Computed properties of In2Ga2As3Bi (P3m1)

In2Ga2As3Bi was built from In2Ga2N3Sb (P3m1; itself made from InN by substitution) by replacing N by As, then replacing Sb by Bi.

We optimised the atoms and lattice with plane-wave PBEsol in VASP, keeping the symmetry. For comparison we relaxed it with the machine-learned potential PET-OMat-S and PBE (GPAW).

Computing times, on virtual CPUs of a shared server
Method | k-points | One run
PBEsol (VASP) | 10×10×3 | not given
PBE (GPAW) | 10×10×3 | 2.5 min on 2 CPUs
r2SCAN (VASP) | 10×10×3 | not given
PET-OMat-S | n/a | under 1 s on 1 CPU
One run is the wall time to compute the 8-atom cell from scratch, at fixed geometry with those k-points, plus any analysis of its bands, orbitals and charges, which differs between methods.

The density of states is a broadened average over interpolated bands, and can be 20% or more from the value at the Fermi level itself.

{"space_group": "P3m1 (No. 156)", "abc_angstrom": [4.237, 4.237, 14.18], "angles": [90, 90, 120], "sites": [["As", "1c", 0.6667, 0.3333, 0.5717], ["As", "1b", 0.3333, 0.6667, 0.7973], ["As", "1c", 0.6667, 0.3333, 0.0497], ["Ga", "1c", 0.6667, 0.3333, 0.7474], ["Ga", "1b", 0.3333, 0.6667, 0.5258], ["In", "1b", 0.3333, 0.6667, 0.9837], ["In", "1c", 0.6667, 0.3333, 0.2335], ["Bi", "1b", 0.3333, 0.6667, 0.331]]}

At 0 K, PET-OMat-S finds a vibration that is very soft or unstable.

Property | PBEsol | PET-OMat-S | PBE
Formation energy (eV/atom) | −0.087 | −0.125 | −0.138
Volume per atom (Å³) | 27.55 | 29.02 | 28.95
Bulk modulus (GPa) | n/a | 43 | n/a
Density of states at E_F (states/eV per atom) | 0.14 | n/a | 0.12

It has no band gap in PBEsol.